Relaxed structures: ZnSnN2

In ZnSnN2, one N atom in 14 (next to 3 Sn and 1 Zn) was replaced by C, O or S. All runs used one cell of 28 atoms, in which the atoms and the lattice relaxed.

C substituting for N (next to 3 Sn and 1 Zn) in ZnSnN2 (R3m), 1 in 14, relaxed in r2SCAN (VASP):
{"group": "R3", "cell": {"a": 8.958, "c": 16.527}, "sites": [["C", "3a", 0, 0, 0.1663], ["N", "3a", 0, 0, 0.6573], ["N", "9b", 0.0467, 0.8075, 0.326], ["N", "9b", 0.0467, 0.8112, 0.8293], ["N", "9b", 0.1406, 0.4257, 0.6574], ["N", "9b", 0.1428, 0.4306, 0.1624], ["Sn", "3a", 0, 0, 0.7804], ["Sn", "9b", 0.0467, 0.8084, 0.4486], ["Sn", "9b", 0.145, 0.4311, 0.7816], ["Zn", "3a", 0, 0, 0.2889], ["Zn", "9b", 0.0477, 0.8108, 0.957], ["Zn", "9b", 0.1432, 0.4274, 0.2901]]}

C substituting for N (next to 3 Sn and 1 Zn) in ZnSnN2 (R3m), 1 in 14, relaxed in PBEsol (VASP):
{"group": "R3", "cell": {"a": 8.935, "c": 16.481}, "sites": [["C", "3a", 0, 0, 0.4525], ["N", "3a", 0, 0, 0.9424], ["N", "9b", 0.0467, 0.8076, 0.611], ["N", "9b", 0.0467, 0.8112, 0.1158], ["N", "9b", 0.1406, 0.4257, 0.9426], ["N", "9b", 0.1428, 0.4305, 0.4488], ["Sn", "3a", 0, 0, 0.066], ["Sn", "9b", 0.0467, 0.8084, 0.7341], ["Sn", "9b", 0.145, 0.431, 0.0672], ["Zn", "3a", 0, 0, 0.5746], ["Zn", "9b", 0.0477, 0.8109, 0.2429], ["Zn", "9b", 0.1432, 0.4274, 0.5758]]}

O substituting for N (next to 3 Sn and 1 Zn) in ZnSnN2 (R3m), 1 in 14, relaxed in r2SCAN (VASP):
{"group": "R3", "cell": {"a": 9.023, "c": 16.42}, "sites": [["N", "3a", 0, 0, 0.6583], ["N", "9b", 0.0479, 0.8089, 0.8295], ["N", "9b", 0.048, 0.8102, 0.3245], ["N", "9b", 0.1422, 0.4287, 0.1631], ["N", "9b", 0.1443, 0.4299, 0.6574], ["O", "3a", 0, 0, 0.1593], ["Sn", "3a", 0, 0, 0.7815], ["Sn", "9b", 0.0461, 0.8082, 0.448], ["Sn", "9b", 0.1376, 0.4222, 0.7796], ["Zn", "3a", 0, 0, 0.2975], ["Zn", "9b", 0.0483, 0.809, 0.9578], ["Zn", "9b", 0.1436, 0.4291, 0.2913]]}

O substituting for N (next to 3 Sn and 1 Zn) in ZnSnN2 (R3m), 1 in 14, relaxed in PBEsol (VASP):
{"group": "R3", "cell": {"a": 9.0, "c": 16.37}, "sites": [["N", "3a", 0, 0, 0.6577], ["N", "9b", 0.0478, 0.809, 0.8302], ["N", "9b", 0.048, 0.8102, 0.3239], ["N", "9b", 0.1421, 0.4288, 0.1638], ["N", "9b", 0.1442, 0.4299, 0.6567], ["O", "3a", 0, 0, 0.1603], ["Sn", "3a", 0, 0, 0.7813], ["Sn", "9b", 0.046, 0.8082, 0.4478], ["Sn", "9b", 0.1375, 0.4221, 0.7793], ["Zn", "3a", 0, 0, 0.2974], ["Zn", "9b", 0.0483, 0.809, 0.9579], ["Zn", "9b", 0.1436, 0.4291, 0.2915]]}

S substituting for N (next to 3 Sn and 1 Zn) in ZnSnN2 (R3m), 1 in 14, relaxed in r2SCAN (VASP):
{"group": "R3", "cell": {"a": 9.119, "c": 16.691}, "sites": [["N", "3a", 0, 0, 0.4846], ["N", "9b", 0.0432, 0.2345, 0.647], ["N", "9b", 0.0487, 0.2397, 0.1567], ["N", "9b", 0.1402, 0.7135, 0.4805], ["N", "9b", 0.1461, 0.7149, 0.9804], ["S", "3a", 0, 0, 0.9723], ["Sn", "3a", 0, 0, 0.3623], ["Sn", "9b", 0.0526, 0.2666, 0.0372], ["Sn", "9b", 0.1374, 0.7096, 0.3587], ["Zn", "3a", 0, 0, 0.8321], ["Zn", "9b", 0.0524, 0.2383, 0.52], ["Zn", "9b", 0.1429, 0.7166, 0.8524]]}

S substituting for N (next to 3 Sn and 1 Zn) in ZnSnN2 (R3m), 1 in 14, relaxed in PBEsol (VASP):
{"group": "R3", "cell": {"a": 9.091, "c": 16.636}, "sites": [["N", "3a", 0, 0, 0.4854], ["N", "9b", 0.0433, 0.2347, 0.6463], ["N", "9b", 0.0488, 0.2396, 0.1574], ["N", "9b", 0.1401, 0.7135, 0.4811], ["N", "9b", 0.1461, 0.7149, 0.9797], ["S", "3a", 0, 0, 0.9714], ["Sn", "3a", 0, 0, 0.3626], ["Sn", "9b", 0.0526, 0.2663, 0.0375], ["Sn", "9b", 0.1374, 0.7096, 0.3588], ["Zn", "3a", 0, 0, 0.8315], ["Zn", "9b", 0.0524, 0.2384, 0.5198], ["Zn", "9b", 0.1431, 0.7166, 0.8524]]}
